Relaxed structures: V5S8

In V5S8, one V atom in 10 (site 3 of 3) was replaced by Cl, La or Lu. All runs used one cell of 26 atoms, in which the atoms and the lattice relaxed.

V5S8 (C2/m), spin-polarized, relaxed in HSE06:
{"group": "C2/m", "cell": {"a": 11.412, "b": 6.679, "c": 8.05, "beta": 133.75}, "sites": [["S", "4i", 0.0131, 0, 0.3208], ["S", "4i", 0.058, 0.5, 0.3441], ["S", "8j", 0.2163, 0.2468, 0.178], ["V", "2a", 0, 0, 0], ["V", "4h", 0, 0.2945, 0.5], ["V", "4i", 0.2277, 0.5, 0.9761]]}

Cl substituting for V (site 3 of 3) in V5S8 (C2/m), 1 in 10, spin-polarized, relaxed in r2SCAN:
26
Lattice="0.0015 7.0073 0.0428 -5.3813 0.0353 5.963 5.7076 0.0378 5.9917" pbc="T T T"
S -1.635 6.978 1.933
S -1.332 3.454 2.016
V 2.871 1.537 3.075
V 2.884 5.522 3.117
S 1.371 7.02 3.989
S 1.744 3.536 4.152
S -1.37 2.125 4.834
S -1.344 4.851 4.776
S 4.262 1.751 5.069
S 4.277 5.311 5.111
Cl -1.264 0.276 5.644
V 2.816 7.03 5.816
V -5.242 0.051 6.02
V -2.947 3.619 5.962
V 0.099 3.566 5.986
V 3.019 3.535 6.217
S 1.468 1.811 6.909
S 1.51 5.245 6.983
S -3.919 1.757 7.06
S -3.895 5.402 7.086
S -1.4 3.563 7.923
S -1.002 7.057 8.435
V 2.804 1.946 8.816
V 2.82 5.077 9.008
S 1.425 3.48 9.999
S 1.726 7.035 9.985

Cl substituting for V (site 3 of 3) in V5S8 (C2/m), 1 in 10, spin-polarized, relaxed in PBEsol:
26
Lattice="-0.0092 6.7215 -0.0501 -5.2583 -0.0354 5.7002 5.5865 -0.0503 5.7361" pbc="T T T"
S -1.23 3.276 1.838
S -1.499 6.67 1.843
V 2.828 5.303 2.997
V 2.861 1.46 3.109
S 1.306 0.014 3.855
S 1.623 3.354 3.858
S -1.32 1.924 4.446
S -1.293 4.653 4.432
S 4.345 1.646 4.858
S 4.135 4.994 4.877
V -2.868 3.339 5.45
Cl -1.3 0.146 5.529
V 0.045 3.384 5.644
V 2.774 0.147 5.676
V -5.134 6.68 5.725
V 2.881 3.101 5.904
S 1.267 1.616 6.628
S 1.477 4.971 6.575
S -3.777 1.584 6.715
S -3.787 5.062 6.691
S -1.385 3.326 7.539
S -0.897 6.647 8.011
V 2.769 1.745 8.359
V 2.782 4.704 8.476
S 1.273 3.248 9.427
S 1.626 6.603 9.43

La substituting for V (site 3 of 3) in V5S8 (C2/m), 1 in 10, spin-polarized, relaxed in r2SCAN:
26
Lattice="0 7.1276 0 -5.2858 0 6.1144 5.6223 0 6.1554" pbc="T T T"
S -1.319 3.564 1.972
V 2.835 1.574 3.262
V 2.835 5.553 3.262
S 1.305 0 4.086
S 1.736 3.564 4.21
S -1.282 2.136 4.742
S -1.282 4.991 4.742
S 4.19 1.759 5.255
S 4.19 5.368 5.255
V 2.726 0 5.939
V 0.065 3.564 6.017
V -2.796 3.564 6.095
V -5.186 0 6.164
La -1.529 0 6.27
V 2.956 3.564 6.331
S 1.419 1.8 7.074
S 1.419 5.327 7.074
S -3.765 1.698 7.221
S -3.765 5.43 7.221
S 4.006 0 8.02
S -1.329 3.564 8.063
S -0.875 0 8.866
V 2.79 2.003 9.031
V 2.79 5.124 9.031
S 1.479 3.564 10.192
S 1.838 0 10.289

La substituting for V (site 3 of 3) in V5S8 (C2/m), 1 in 10, spin-polarized, relaxed in PBEsol (doubtful: it relaxed to a cell whose proportions differ from the given one's by over 8%):
26
Lattice="0 6.7515 0 -5.2043 0 5.845 5.5032 0 5.8561" pbc="T T T"
V 0.043 0 0.108
S -1.189 3.376 1.848
S -1.613 0 1.858
V 2.786 1.404 3.191
V 2.786 5.348 3.191
S 1.178 0 3.888
S 1.685 3.376 4.002
S -1.107 2.004 4.346
S -1.107 4.748 4.346
S 4.15 1.715 5.022
S 4.15 5.036 5.022
V -2.629 3.376 5.535
V 2.685 0 5.621
V -0.012 3.376 5.729
La -1.61 0 5.976
V 2.79 3.376 6.157
S 1.31 1.679 6.788
S 1.31 5.072 6.788
S -3.705 1.668 6.881
S -3.705 5.083 6.881
S -1.363 3.376 7.671
S -0.779 0 8.45
V 2.73 1.99 8.712
V 2.73 4.761 8.712
S 1.69 0 9.797
S 1.239 3.376 9.752

La substituting for V (site 3 of 3) in V5S8 (C2/m), 1 in 10, spin-polarized, relaxed in HSE06 (doubtful: the cells may be in different spin or electronic states, so their differences needn't come from the stated change):
26
Lattice="0 7.173 0 -5.3293 0 6.0903 5.6939 0 6.1532" pbc="T T T"
S -1.381 3.586 1.971
V 2.867 1.68 3.234
V 2.867 5.493 3.234
S 1.344 0 4.142
S 1.721 3.586 4.192
S -1.275 2.171 4.745
S -1.275 5.002 4.745
S 4.254 1.718 5.248
S 4.254 5.455 5.248
V 2.728 0 5.89
V 0.086 3.586 6.048
V -2.849 3.586 6.064
V -5.226 0 6.16
La -1.578 0 6.217
V 3.069 3.586 6.213
S 1.52 1.841 7.078
S 1.52 5.332 7.078
S -3.786 1.703 7.211
S -3.786 5.47 7.211
S 4.038 0 8.004
S -1.325 3.586 8.023
S -0.963 0 8.804
V 2.85 2.016 9.065
V 2.85 5.157 9.065
S 1.509 3.586 10.177
S 1.913 0 10.284

Lu substituting for V (site 3 of 3) in V5S8 (C2/m), 1 in 10, spin-polarized, relaxed in PBEsol:
26
Lattice="0 6.64 0 -5.3892 0 5.6507 5.7148 0 5.6767" pbc="T T T"
V -0.048 0 0.073
S -1.609 0 1.846
S -1.175 3.32 1.858
V 2.899 1.389 2.99
V 2.899 5.251 2.99
S 1.314 0 3.788
S 1.741 3.32 3.87
S -1.111 1.819 4.472
S -1.111 4.821 4.472
S 4.354 1.681 4.754
S 4.354 4.959 4.754
V 2.886 0 5.437
V -2.686 3.32 5.376
Lu -2.399 0 5.645
V 0.147 3.32 5.678
V 2.988 3.32 5.941
S 1.533 1.659 6.629
S 1.533 4.981 6.629
S -3.982 1.705 6.678
S -3.982 4.935 6.678
S -1.421 3.32 7.477
S -0.948 0 7.733
V 2.964 1.964 8.505
V 2.964 4.676 8.505
S 1.664 0 9.378
S 1.406 3.32 9.464

Lu substituting for V (site 3 of 3) in V5S8 (C2/m), 1 in 10, spin-polarized, relaxed in HSE06 (doubtful: the cells may be in different spin or electronic states, so their differences needn't come from the stated change):
26
Lattice="0 6.9899 0 -5.4784 0 5.9729 5.8834 0 6.0701" pbc="T T T"
V -0.019 0 0.023
S -1.61 0 1.895
S -1.346 3.495 1.962
V 2.981 1.535 3.104
V 2.981 5.455 3.104
S 1.509 0 4.032
S 1.818 3.495 4.125
S -1.228 1.97 4.832
S -1.228 5.02 4.832
S 4.389 1.651 5.048
S 4.389 5.339 5.048
Lu -2.307 0 6.003
V 2.799 0 6.003
V -2.866 3.495 5.995
V 0.199 3.495 5.988
V 3.255 3.495 6.088
S -4.018 1.711 7.085
S 1.675 1.844 7.061
S 1.675 5.146 7.061
S -4.018 5.279 7.085
S -1.362 3.495 7.943
S -0.995 0 8.206
V 3.087 1.974 9.001
V 3.087 5.016 9.001
S 1.879 0 10.048
S 1.697 3.495 10.061
